Relaxed structures: Ge5STe4

In Ge5STe4, every Ge atom was replaced by Sn or Pb. Each began in the structure of Ge5STe4, and the atoms and the lattice relaxed within its symmetry.

Ge5STe4 (Imm2), unstable to distortion according to a learned potential, relaxed in PBEsol (VASP):
{"group": "Imm2", "cell": {"a": 4.083, "b": 28.964, "c": 4.231}, "sites": [["Ge", "2a", 0, 0, 0.9915], ["Ge", "4d", 0, 0.2008, 0.9226], ["Ge", "4d", 0, 0.4067, 0.9174], ["S", "2b", 0, 0.5, 0.8556], ["Te", "4d", 0, 0.0992, 0.872], ["Te", "4d", 0, 0.3023, 0.8751]]}

Pb5STe4 (Imm2), relaxed in PBEsol (VASP):
{"group": "Imm2", "cell": {"a": 4.485, "b": 31.617, "c": 4.549}, "sites": [["Pb", "2a", 0, 0, 0.0237], ["Pb", "4d", 0, 0.2014, 0.0975], ["Pb", "4d", 0, 0.4065, 0.0974], ["S", "2b", 0, 0.5, 0.1324], ["Te", "4d", 0, 0.0998, 0.1094], ["Te", "4d", 0, 0.303, 0.107]]}

Sn5STe4 (Imm2), held on the lattice of Ge5STe4, relaxed in r2SCAN (VASP):
{"group": "Imm2", "cell": {"a": 4.078, "b": 29.389, "c": 4.428}, "sites": [["S", "2b", 0, 0.5, 0.9031], ["Sn", "2a", 0, 0, 0.899], ["Sn", "4d", 0, 0.2018, 0.9022], ["Sn", "4d", 0, 0.4077, 0.9025], ["Te", "4d", 0, 0.1004, 0.9027], ["Te", "4d", 0, 0.3033, 0.9023]]}

Sn5STe4 (Imm2), held on the lattice of Ge5STe4, relaxed in PBEsol (VASP):
{"group": "Imm2", "cell": {"a": 4.081, "b": 28.987, "c": 4.245}, "sites": [["S", "2b", 0, 0.5, 0.1013], ["Sn", "2a", 0, 0, 0.101], ["Sn", "4d", 0, 0.2029, 0.0951], ["Sn", "4d", 0, 0.4083, 0.0989], ["Te", "4d", 0, 0.1013, 0.0986], ["Te", "4d", 0, 0.3044, 0.0955]]}
